Relaxed structures: Mg2NiGa8

In Mg2NiGa8, one Ga atom in 24 (site 2 of 3) was replaced by Al, Cd or Pb. All runs used one cell of 33 atoms, in which the atoms and the lattice relaxed.

Mg2NiGa8 (Cmmm), relaxed in r2SCAN:
{"group": "Cmmm", "cell": {"a": 5.842, "b": 5.844, "c": 10.811}, "sites": [["Ga", "4f", 0.25, 0.25, 0.5], ["Ga", "4l", 0, 0.5, 0.3024], ["Ga", "8m", 0.25, 0.25, 0.1233], ["Mg", "4k", 0, 0, 0.3101], ["Ni", "2a", 0, 0, 0]]}

Mg2NiGa8 (Cmmm), relaxed in PBEsol:
{"group": "Cmmm", "cell": {"a": 5.81, "b": 5.823, "c": 10.905}, "sites": [["Ga", "4f", 0.25, 0.25, 0.5], ["Ga", "4l", 0, 0.5, 0.3037], ["Ga", "8m", 0.25, 0.25, 0.1227], ["Mg", "4k", 0, 0, 0.3101], ["Ni", "2a", 0, 0, 0]]}

Al substituting for Ga (site 2 of 3) in Mg2NiGa8 (Cmmm), 1 in 24, relaxed in r2SCAN:
{"group": "Cmm2", "cell": {"a": 5.853, "b": 17.557, "c": 10.75}, "sites": [["Al", "2b", 0, 0.5, 0.3075], ["Ga", "2b", 0, 0.5, 0.6986], ["Ga", "4c", 0.25, 0.25, 0.1213], ["Ga", "4c", 0.25, 0.25, 0.5039], ["Ga", "4c", 0.25, 0.25, 0.8745], ["Ga", "4e", 0, 0.1665, 0.3018], ["Ga", "4e", 0, 0.1667, 0.6968], ["Ga", "8f", 0.2435, 0.4166, 0.1262], ["Ga", "8f", 0.246, 0.0824, 0.8784], ["Ga", "8f", 0.2496, 0.4168, 0.4953], ["Mg", "2a", 0, 0, 0.3055], ["Mg", "2a", 0, 0, 0.686], ["Mg", "4e", 0, 0.33, 0.3109], ["Mg", "4e", 0, 0.3355, 0.6914], ["Ni", "2a", 0, 0, 0.0065], ["Ni", "4e", 0, 0.3333, 0.9974]]}

Al substituting for Ga (site 2 of 3) in Mg2NiGa8 (Cmmm), 1 in 24, relaxed in PBEsol:
{"group": "Cmm2", "cell": {"a": 5.827, "b": 17.504, "c": 10.835}, "sites": [["Al", "2b", 0, 0.5, 0.3073], ["Ga", "2b", 0, 0.5, 0.6968], ["Ga", "4c", 0.25, 0.25, 0.1209], ["Ga", "4c", 0.25, 0.25, 0.5035], ["Ga", "4c", 0.25, 0.25, 0.8752], ["Ga", "4e", 0, 0.1665, 0.6956], ["Ga", "4e", 0, 0.1666, 0.3035], ["Ga", "8f", 0.2448, 0.4164, 0.1254], ["Ga", "8f", 0.2467, 0.0824, 0.8787], ["Ga", "8f", 0.2493, 0.4167, 0.496], ["Mg", "2a", 0, 0, 0.3061], ["Mg", "2a", 0, 0, 0.6867], ["Mg", "4e", 0, 0.3302, 0.3105], ["Mg", "4e", 0, 0.3352, 0.6915], ["Ni", "2a", 0, 0, 0.0058], ["Ni", "4e", 0, 0.3333, 0.9976]]}

Cd substituting for Ga (site 2 of 3) in Mg2NiGa8 (Cmmm), 1 in 24, relaxed in r2SCAN:
{"group": "Cmm2", "cell": {"a": 5.872, "b": 17.515, "c": 10.867}, "sites": [["Cd", "2b", 0, 0.5, 0.3065], ["Ga", "2b", 0, 0.5, 0.695], ["Ga", "4c", 0.25, 0.25, 0.1234], ["Ga", "4c", 0.25, 0.25, 0.5008], ["Ga", "4c", 0.25, 0.25, 0.8781], ["Ga", "4e", 0, 0.1662, 0.302], ["Ga", "4e", 0, 0.1678, 0.6991], ["Ga", "8f", 0.2442, 0.0836, 0.1202], ["Ga", "8f", 0.2454, 0.0848, 0.5027], ["Ga", "8f", 0.2456, 0.4161, 0.8755], ["Mg", "2a", 0, 0, 0.3121], ["Mg", "2a", 0, 0, 0.6937], ["Mg", "4e", 0, 0.3312, 0.3093], ["Mg", "4e", 0, 0.3331, 0.6893], ["Ni", "2a", 0, 0, 0.992], ["Ni", "4e", 0, 0.3331, 0.0016]]}

Cd substituting for Ga (site 2 of 3) in Mg2NiGa8 (Cmmm), 1 in 24, relaxed in PBEsol:
{"group": "Cmm2", "cell": {"a": 5.801, "b": 17.497, "c": 11.002}, "sites": [["Cd", "2b", 0, 0.5, 0.3052], ["Ga", "2b", 0, 0.5, 0.6957], ["Ga", "4c", 0.25, 0.25, 0.1226], ["Ga", "4c", 0.25, 0.25, 0.5004], ["Ga", "4c", 0.25, 0.25, 0.8786], ["Ga", "4e", 0, 0.166, 0.3033], ["Ga", "4e", 0, 0.1678, 0.6981], ["Ga", "8f", 0.2447, 0.0839, 0.1198], ["Ga", "8f", 0.2476, 0.4159, 0.8767], ["Ga", "8f", 0.2478, 0.0843, 0.5022], ["Mg", "2a", 0, 0, 0.3116], ["Mg", "2a", 0, 0, 0.6924], ["Mg", "4e", 0, 0.3313, 0.3091], ["Mg", "4e", 0, 0.3332, 0.6897], ["Ni", "2a", 0, 0, 0.994], ["Ni", "4e", 0, 0.3331, 0.0013]]}

Pb substituting for Ga (site 2 of 3) in Mg2NiGa8 (Cmmm), 1 in 24, relaxed in r2SCAN:
{"group": "Cmm2", "cell": {"a": 5.95, "b": 17.561, "c": 10.935}, "sites": [["Ga", "2b", 0, 0.5, 0.6875], ["Ga", "4c", 0.25, 0.25, 0.1227], ["Ga", "4c", 0.25, 0.25, 0.5001], ["Ga", "4c", 0.25, 0.25, 0.8801], ["Ga", "4e", 0, 0.1649, 0.2994], ["Ga", "4e", 0, 0.1676, 0.7044], ["Ga", "8f", 0.2322, 0.0851, 0.113], ["Ga", "8f", 0.2367, 0.0885, 0.5126], ["Ga", "8f", 0.2381, 0.4156, 0.8721], ["Mg", "2a", 0, 0, 0.3202], ["Mg", "2a", 0, 0, 0.7007], ["Mg", "4e", 0, 0.3287, 0.3091], ["Mg", "4e", 0, 0.3301, 0.6902], ["Ni", "2a", 0, 0, 0.9801], ["Ni", "4e", 0, 0.3332, 0.0018], ["Pb", "2b", 0, 0.5, 0.3057]]}

Pb substituting for Ga (site 2 of 3) in Mg2NiGa8 (Cmmm), 1 in 24, relaxed in PBEsol:
{"group": "Cmm2", "cell": {"a": 5.906, "b": 17.558, "c": 10.982}, "sites": [["Ga", "2b", 0, 0.5, 0.6876], ["Ga", "4c", 0.25, 0.25, 0.1221], ["Ga", "4c", 0.25, 0.25, 0.5006], ["Ga", "4c", 0.25, 0.25, 0.8802], ["Ga", "4e", 0, 0.1645, 0.3015], ["Ga", "4e", 0, 0.1677, 0.7026], ["Ga", "8f", 0.2343, 0.0852, 0.1133], ["Ga", "8f", 0.2393, 0.0883, 0.5114], ["Ga", "8f", 0.2405, 0.4158, 0.8727], ["Mg", "2a", 0, 0, 0.3183], ["Mg", "2a", 0, 0, 0.6983], ["Mg", "4e", 0, 0.3283, 0.3089], ["Mg", "4e", 0, 0.3304, 0.6913], ["Ni", "2a", 0, 0, 0.9826], ["Ni", "4e", 0, 0.3332, 0.001], ["Pb", "2b", 0, 0.5, 0.3071]]}
